Crystal record: Ta3Ge2Si4 (Fmm2)

Ta3Ge2Si4 was modelled from W3Ge2Si4 (Fmm2; itself made from WSi2 by substitution) by replacing W by Ta.

Structure relaxed by r2SCAN in the program VASP. Relaxed separately: PBEsol (GPAW) and the machine-learned potential MACE-MPA-0.

Computing times, on virtual CPUs of a shared server
Method | k-points | One run
r2SCAN (VASP) | 8×8×8 | not given
r2SCAN (GPAW) | 8×8×8 | 15 min on 8 CPUs
PBEsol (GPAW) | 8×8×8 | 4.4 min on 8 CPUs
MS2 (GPAW) | 8×8×8 | 17 min on 8 CPUs
MACE-MPA-0 | n/a | under 1 s on 1 CPU
One run is the wall time to compute the 9-atom cell from scratch, at fixed geometry with those k-points, plus any analysis of its bands, orbitals and charges, which differs between methods.

The density of states is a broadened average over interpolated bands, and can be 20% or more from the value at the Fermi level itself.

Property | r2SCAN | PBEsol | MACE-MPA-0
Formation energy (eV/atom) | −0.273 | −0.415 | −0.318
Volume per atom (Å³) | 15.05 | 14.94 | 15.17
Bulk modulus (GPa) | n/a | n/a | 164
Density of states at E_F (states/eV per atom) | 0.25 | 0.27 | n/a

It has no band gap in r2SCAN, and the states at the Fermi level are mainly Ta d.

At 0 K, MACE-MPA-0 finds no imaginary vibration in a supercell of 72 atoms.

The crystal is orthorhombic (Fmm2). Its primitive cell in extended XYZ format, in Å:
9
Lattice="-4.679 0 0 -2.3395 0 4.1294 2.3395 7.0084 0" pbc="T T T"
Si -2.34 0 1.366
Si -4.679 0 2.758
Si -4.679 2.307 1.373
Si -2.34 4.701 1.373
Ge -2.34 2.341 2.741
Ge 0 4.667 2.741
Ta -4.679 0 0.017
Ta -2.34 2.325 0.01
Ta 0 4.683 0.01